Relaxed structures: BaS

A uniaxial stress strained BaS along [001]. Positive strain is tensile. The atoms and the rest of the lattice relaxed, so that the only stress is the imposed one.

BaS (Fm-3m), -2% uniaxial strain along [001], relaxed in PBEsol (Quantum ESPRESSO):
{"group": "I4/mmm", "cell": {"a": 4.498, "c": 6.216}, "sites": [["Ba", "2a", 0, 0, 0], ["S", "2b", 0, 0, 0.5]]}

BaS (Fm-3m), -1% uniaxial strain along [001], relaxed in PBEsol (Quantum ESPRESSO):
{"group": "I4/mmm", "cell": {"a": 4.491, "c": 6.279}, "sites": [["Ba", "2a", 0, 0, 0], ["S", "2b", 0, 0, 0.5]]}

BaS (Fm-3m), +1% uniaxial strain along [001], relaxed in PBEsol (Quantum ESPRESSO):
{"group": "I4/mmm", "cell": {"a": 4.478, "c": 6.406}, "sites": [["Ba", "2a", 0, 0, 0], ["S", "2b", 0, 0, 0.5]]}

BaS (Fm-3m), +2% uniaxial strain along [001], relaxed in PBEsol (Quantum ESPRESSO):
{"group": "I4/mmm", "cell": {"a": 4.472, "c": 6.469}, "sites": [["Ba", "2a", 0, 0, 0], ["S", "2b", 0, 0, 0.5]]}

BaS (Fm-3m), +2% uniaxial strain along [001], other dimensions held, relaxed in PBEsol (Quantum ESPRESSO):
{"group": "I4/mmm", "cell": {"a": 4.485, "c": 6.469}, "sites": [["Ba", "2a", 0, 0, 0], ["S", "2b", 0, 0, 0.5]]}
